Relaxed structures: RuNi

Films of RuNi with (11-20) faces were cut to different thicknesses. Each has the bulk's composition, and bare surfaces. The in-plane lattice was held at the bulk's, and all atoms relaxed.

RuNi (P3m1), relaxed in PBEsol:
{"group": "P3m1", "cell": {"a": 2.624, "c": 16.18}, "sites": [["Ni", "1b", "1/3", "2/3", 0.0603], ["Ni", "1b", "1/3", "2/3", 0.3101], ["Ni", "1b", "1/3", "2/3", 0.8118], ["Ni", "1c", "2/3", "1/3", 0.6922], ["Ru", "1b", "1/3", "2/3", 0.5673], ["Ru", "1c", "2/3", "1/3", 0.1856], ["Ru", "1c", "2/3", "1/3", 0.4384], ["Ru", "1c", "2/3", "1/3", 0.9343]]}

The (11-20) surface of RuNi (P3m1), 3.9 Å film, spin-polarized, relaxed in PBEsol:
24
Lattice="16.1804 0 0 0 4.5447 0 0 0 15.6233" pbc="T T F"
Ru 7.026 0.702 6.589
Ni 15.186 0.723 6.634
Ru 9.118 3.838 6.584
Ru 13.183 3.839 6.621
Ru 1.009 3.868 6.626
Ni 11.151 0.64 6.655
Ni 3.045 0.699 6.675
Ni 5 3.89 6.678
Ru 1.033 1.607 7.812
Ni 4.993 1.638 7.812
Ru 9.08 1.556 7.812
Ru 13.168 1.583 7.812
Ni 11.141 2.895 7.812
Ni 15.192 2.924 7.812
Ni 3.061 2.958 7.812
Ru 7.059 2.979 7.812
Ni 3.045 0.699 8.949
Ni 5 3.89 8.945
Ni 11.151 0.64 8.969
Ru 7.026 0.702 9.034
Ni 15.186 0.723 8.989
Ru 9.118 3.838 9.039
Ru 13.183 3.839 9.003
Ru 1.009 3.868 8.997

The (11-20) surface of RuNi (P3m1), 5.2 Å film, spin-polarized, relaxed in PBEsol:
32
Lattice="16.1804 0 0 0 4.5447 0 0 0 16.9349" pbc="T T F"
Ru 7.05 0.744 6.565
Ru 1.049 3.834 6.632
Ru 9.066 3.811 6.551
Ru 13.164 3.808 6.626
Ni 3.039 0.714 6.736
Ni 11.142 0.668 6.73
Ni 15.192 0.71 6.713
Ni 5.02 3.887 6.729
Ru 9.09 1.537 7.805
Ru 1.043 1.582 7.792
Ni 5.001 1.585 7.801
Ru 13.165 1.569 7.801
Ni 11.121 2.945 7.777
Ni 3.076 2.994 7.791
Ru 7.028 3.005 7.797
Ni 15.199 2.966 7.787
Ni 3.076 0.722 9.144
Ru 7.028 0.733 9.138
Ni 15.199 0.693 9.148
Ru 9.09 3.809 9.13
Ru 13.165 3.842 9.134
Ru 1.043 3.854 9.143
Ni 5.001 3.857 9.134
Ni 11.121 0.672 9.158
Ni 5.02 1.614 10.206
Ni 11.142 2.94 10.205
Ni 3.039 2.986 10.199
Ni 15.192 2.982 10.222
Ru 13.164 1.536 10.309
Ru 1.049 1.561 10.303
Ru 9.066 1.539 10.384
Ru 7.05 3.016 10.37

The (11-20) surface of RuNi (P3m1), 6.6 Å film, relaxed in PBEsol:
40
Lattice="16.1804 0 0 0 4.5447 0 0 0 18.2465" pbc="T T F"
Ru 7.015 0.75 6.548
Ru 9.096 3.794 6.545
Ru 13.179 3.833 6.63
Ru 1.034 3.852 6.638
Ni 11.133 0.662 6.726
Ni 15.196 0.742 6.695
Ni 3.056 0.706 6.761
Ni 5.01 3.875 6.761
Ru 9.072 1.518 7.764
Ru 1.048 1.579 7.768
Ru 13.167 1.555 7.765
Ni 11.129 2.932 7.829
Ni 3.062 2.999 7.833
Ru 7.042 3.017 7.769
Ni 15.195 2.973 7.846
Ni 5.003 1.596 7.85
Ni 11.142 0.724 9.123
Ni 15.207 0.738 9.123
Ni 3.043 0.754 9.123
Ru 7.021 0.773 9.123
Ru 1.051 3.778 9.123
Ni 5.008 3.833 9.123
Ru 9.094 3.771 9.123
Ru 13.169 3.758 9.123
Ni 5.003 1.596 10.396
Ni 11.129 2.932 10.418
Ni 3.062 2.999 10.414
Ni 15.195 2.973 10.401
Ru 9.072 1.518 10.483
Ru 1.048 1.579 10.479
Ru 13.167 1.555 10.482
Ru 7.042 3.017 10.478
Ni 3.056 0.706 11.486
Ni 11.133 0.662 11.521
Ni 5.01 3.875 11.486
Ni 15.196 0.742 11.552
Ru 13.179 3.833 11.616
Ru 1.034 3.852 11.608
Ru 7.015 0.75 11.699
Ru 9.096 3.794 11.702
